Computed properties of LaScH4 (R-3m)

The starting structure is that of LaH2 (Fm-3m), with half of the La replaced by Sc in one ordered arrangement.

VASP relaxed the cell in PBE, with PBE PAW potentials (H, Sc_sv, La), a 520 eV cutoff, Gaussian smearing of 0.1 eV. A copy was also relaxed with the machine-learned potential PET-OMat-S.

Computing times, on virtual CPUs of a shared server
Method | k-points | One run
PBE (VASP) | 12×12×12 | 3.3 min on 2 CPUs
PET-OMat-S | n/a | under 1 s on 1 CPU
One run is the wall time to compute the 6-atom cell from scratch, at fixed geometry with those k-points, plus any analysis of its bands, orbitals and charges, which differs between methods.

The density of states is a broadened average over interpolated bands, and can be 20% or more from the value at the Fermi level itself.

The crystal is trigonal (R-3m). Its primitive cell in JSON:
{"lattice_angstrom": [[-3.6716, 0.0, 0.0], [-1.8358, -3.1797, 0.0], [1.8358, 1.0599, 6.1473]], "species": ["H", "H", "H", "H", "Sc", "La"], "fractional": [[0.1104, 0.1104, 0.3312], [0.3667, 0.3667, 0.1001], [0.6333, 0.6333, 0.8999], [0.8896, 0.8896, 0.6688], [0.0, 0.0, 0.0], [0.5, 0.5, 0.5]]}

Method | Formation energy (eV/atom) | Volume per atom (Å³) | Bulk modulus (GPa) | Density of states at E_F (states/eV per atom)
PBE | −0.567 | 11.96 | n/a | 0.32
PET-OMat-S | −0.593 | 12.01 | 69 | n/a

It has no band gap in PBE, and the states at the Fermi level are mainly Sc d and La d.

At 0 K, PET-OMat-S finds no imaginary vibration in a supercell of 48 atoms.